Relaxed structures: Cu2In2S3Se

The amount of Hg in Cu2In2S3Se was varied, by putting it in place of one In atom in cells of 32 and 16 atoms. In each cell the atoms and the lattice relaxed.

Hg substituting for In in Cu2In2S3Se (C2), 12.5% Hg, relaxed in PBEsol:
32
Lattice="5.551 -2.4529 -4.9647 -5.5394 -2.4463 -4.955 -0.0074 12.4918 -0.027" pbc="T T T"
S -0.686 5.153 -8.551
Cu 0.649 6.919 -8.009
Cu -2.104 0.664 -7.931
S 2.274 2.567 -7.452
S -0.507 8.794 -7.467
Cu 0.645 -1.814 -6.918
Cu -2.126 4.454 -6.926
S -3.447 6.236 -6.367
S 2.096 6.229 -6.432
S -0.648 -0.042 -6.347
In -4.77 1.926 -5.624
In 0.711 1.938 -5.602
In -2.009 8.14 -5.575
In 3.494 8.105 -5.645
Se -3.672 -2.436 -4.992
Se -0.932 3.796 -4.956
Se 4.64 3.787 -4.982
Se 1.873 10.022 -4.971
In -2.027 -0.552 -4.325
In 3.516 -0.557 -4.335
In -4.807 5.691 -4.339
Hg 0.767 5.702 -4.34
S -3.472 1.341 -3.554
S 2.103 1.374 -3.59
S -0.684 7.641 -3.556
Cu -2.151 3.109 -3.014
Cu 0.617 9.39 -2.996
S -0.492 -1.19 -2.469
S 2.322 4.995 -2.474
Cu 0.639 0.713 -1.993
Cu -2.146 6.932 -2.003
S -0.687 2.458 -1.403

Hg substituting for In in Cu2In2S3Se (C2), 25% Hg, relaxed in PBEsol:
16
Lattice="-2.7721 -6.2146 -0.0042 2.775 -3.7645 4.9676 -5.5621 2.4595 4.984" pbc="T T T"
S -0.694 -2.404 1.428
Cu -2.159 -6.871 1.967
S -3.292 -4.972 2.498
Cu -2.142 -3.082 2.987
S -3.451 -1.356 3.543
S -0.675 -7.548 3.563
In 0.805 -5.652 4.335
In -4.877 -5.644 4.332
Se -0.901 -3.77 4.945
Se -6.5 -3.762 4.996
In -2.039 -8.081 5.597
Hg -4.797 -1.872 5.626
S -3.475 -6.172 6.363
Cu -2.114 -4.432 6.934
S -3.233 -2.56 7.483
Cu -4.914 -6.87 7.991
